Crystal record: In2Al5Sb6As (R3m)

This crystal was derived from In2Al5P6As (R3m; itself made from AlP by substitution) by replacing P by Sb.

The geometry is from r2SCAN (VASP, 520 eV cutoff) under symmetry constraints. Single-point runs followed with the hybrid HSE06 (VASP). Values from PBEsol (VASP) follow a separate relaxation.

Computing times, on virtual CPUs of a shared Intel Xeon server
Method | k-points | One run
r2SCAN (VASP) | 6×6×6 | 4.7 min on 6 CPUs
PBEsol (VASP) | 6×6×6 | 2.4 min on 4 CPUs
LAK (VASP) | 6×6×6 | 6.3 min on 16 CPUs
TASK (VASP) | 6×6×6 | 29 min on 2 CPUs
HSE06 (VASP) | 3×3×3 | 4.1 min on 16 CPUs
PBE0-1/3 (VASP) | 3×3×3 | 4.7 min on 16 CPUs
One run is the wall time to compute the 14-atom cell from scratch, at fixed geometry with those k-points, plus any analysis of its bands, orbitals and charges, which differs between methods.

Spin-orbit coupling is left out of the properties listed below, though the crystal holds Sb. Optical values are for the mean permittivity over polarisations, from direct transitions, broadened by 0.1 eV or more, and lack excitons, local fields and phonons. They have a k-mesh of their own (8×8×8), which can leave them a few per cent off. For HSE06 they come from the transitions of r2SCAN, all moved by the difference between the direct gaps, which can jump by a few tenths of an eV where that gap changes its k-point or its bands. The onset of absorption is not the band gap. In tests on known crystals, it was typically 23% too low in PBEsol and 8% too low in r2SCAN, but 9% too high with the hybrid HSE06.

The crystal is trigonal (R3m). Its primitive cell in extended XYZ format, in Å:
14
Lattice="0.3826 -3.7886 -2.1985 0 0 -4.397 24.9262 3.7932 2.1985" pbc="T T T"
Al 0.097 0.01 0
Al 17.868 0.529 -2.198
Al 14.459 -1.091 -4.397
Al 10.665 1.077 0
Al 3.892 -2.158 -4.397
Sb 24.284 2.453 0
Sb 20.516 0.796 -2.198
Sb 17.124 -0.822 -4.397
Sb 13.331 1.346 0
Sb 6.538 -1.891 -4.397
Sb 2.763 0.279 0
As 10.136 -0.252 -2.198
In 21.474 2.169 0
In 7.496 -0.519 -2.198

At 0 K, the machine-learned potential PET-MAD-S 1.6+D3(BJ) finds no imaginary vibration in a supercell of 56 atoms.

Property | Method and value
Band gap (eV) | r2SCAN gives 0.28, HSE06 gives 0.57, PBEsol gives 0.00
Formation energy (eV/atom) | r2SCAN gives −0.253, PBEsol gives −0.100
Volume per atom (Å³) | r2SCAN gives 30.11, PBEsol gives 29.85
Onset of strong absorption (10 per μm), in eV | r2SCAN gives 2.11, HSE06 gives 2.37

The r2SCAN gap is so narrow that the bands may be crossed or inverted. PBE0-1/3 typically makes a semiconductor's gap 1.1 eV too wide. The hybrid PBE0-1/3 in the program VASP disagrees on the band gap, giving 1.74 eV. TASK in the program VASP disagrees on the band gap, giving 0.96 eV.